Relaxed structures: Sc6RuTe2

A uniaxial stress strained Sc6RuTe2 along [1-100]. Positive strain is tensile. Indices refer to the conventional cell of the ordered crystal (P-62m). The atoms and the rest of the lattice relaxed, so that the only stress is the imposed one.

Sc6RuTe2 (P-62m), -0.75% uniaxial strain along [1-100], relaxed in r2SCAN (VASP):
{"group": "Amm2", "cell": {"a": 3.844, "b": 13.31, "c": 7.841}, "sites": [["Ru", "2a", 0, 0, 0.9799], ["Sc", "2a", 0, 0, 0.3923], ["Sc", "2b", 0.5, 0, 0.7607], ["Sc", "4d", 0, 0.1928, 0.8089], ["Sc", "4e", 0.5, 0.1161, 0.1234], ["Te", "4e", 0.5, 0.1667, 0.5012]]}

Sc6RuTe2 (P-62m), -0.75% uniaxial strain along [1-100], relaxed in PBEsol (VASP):
{"group": "Amm2", "cell": {"a": 3.777, "b": 13.182, "c": 7.706}, "sites": [["Ru", "2a", 0, 0, 0.9943], ["Sc", "2a", 0, 0, 0.3908], ["Sc", "2b", 0.5, 0, 0.7601], ["Sc", "4d", 0, 0.1942, 0.8058], ["Sc", "4e", 0.5, 0.119, 0.1214], ["Te", "4e", 0.5, 0.1666, 0.5002]]}

Sc6RuTe2 (P-62m), -1.5% uniaxial strain along [1-100], relaxed in r2SCAN (VASP):
{"group": "Amm2", "cell": {"a": 3.852, "b": 13.21, "c": 7.864}, "sites": [["Ru", "2a", 0, 0, 0.979], ["Sc", "2a", 0, 0, 0.3917], ["Sc", "2b", 0.5, 0, 0.7614], ["Sc", "4d", 0, 0.1932, 0.8091], ["Sc", "4e", 0.5, 0.1163, 0.1237], ["Te", "4e", 0.5, 0.1662, 0.5011]]}

Sc6RuTe2 (P-62m), -1.5% uniaxial strain along [1-100], relaxed in PBEsol (VASP):
{"group": "Amm2", "cell": {"a": 3.783, "b": 13.082, "c": 7.743}, "sites": [["Ru", "2a", 0, 0, 0.9898], ["Sc", "2a", 0, 0, 0.3919], ["Sc", "2b", 0.5, 0, 0.7604], ["Sc", "4d", 0, 0.1941, 0.8062], ["Sc", "4e", 0.5, 0.1185, 0.1226], ["Te", "4e", 0.5, 0.1662, 0.5003]]}

Sc6RuTe2 (P-62m), -2.25% uniaxial strain along [1-100], relaxed in r2SCAN (VASP):
{"group": "Amm2", "cell": {"a": 3.861, "b": 13.109, "c": 7.886}, "sites": [["Ru", "2a", 0, 0, 0.9784], ["Sc", "2a", 0, 0, 0.3909], ["Sc", "2b", 0.5, 0, 0.7623], ["Sc", "4d", 0, 0.1936, 0.8093], ["Sc", "4e", 0.5, 0.1165, 0.1239], ["Te", "4e", 0.5, 0.1657, 0.5011]]}

Sc6RuTe2 (P-62m), -2.25% uniaxial strain along [1-100], relaxed in PBEsol (VASP):
{"group": "Amm2", "cell": {"a": 3.791, "b": 12.983, "c": 7.773}, "sites": [["Ru", "2a", 0, 0, 0.9873], ["Sc", "2a", 0, 0, 0.392], ["Sc", "2b", 0.5, 0, 0.761], ["Sc", "4d", 0, 0.1944, 0.8064], ["Sc", "4e", 0.5, 0.1183, 0.1232], ["Te", "4e", 0.5, 0.1658, 0.5002]]}

Sc6RuTe2 (P-62m), -2.25% uniaxial strain along [1-100], other dimensions held, relaxed in r2SCAN (VASP):
{"group": "Amm2", "cell": {"a": 3.847, "b": 13.109, "c": 7.743}, "sites": [["Ru", "2a", 0, 0, 0.9813], ["Sc", "2a", 0, 0, 0.3931], ["Sc", "2b", 0.5, 0, 0.7605], ["Sc", "4d", 0, 0.1938, 0.8077], ["Sc", "4e", 0.5, 0.1168, 0.1238], ["Te", "4e", 0.5, 0.1666, 0.501]]}

Sc6RuTe2 (P-62m), -2.25% uniaxial strain along [1-100], other dimensions held, relaxed in PBEsol (VASP):
{"group": "Amm2", "cell": {"a": 3.772, "b": 12.983, "c": 7.668}, "sites": [["Ru", "2a", 0, 0, 0.9921], ["Sc", "2a", 0, 0, 0.3921], ["Sc", "2b", 0.5, 0, 0.76], ["Sc", "4d", 0, 0.1948, 0.8052], ["Sc", "4e", 0.5, 0.1191, 0.1225], ["Te", "4e", 0.5, 0.1663, 0.5001]]}
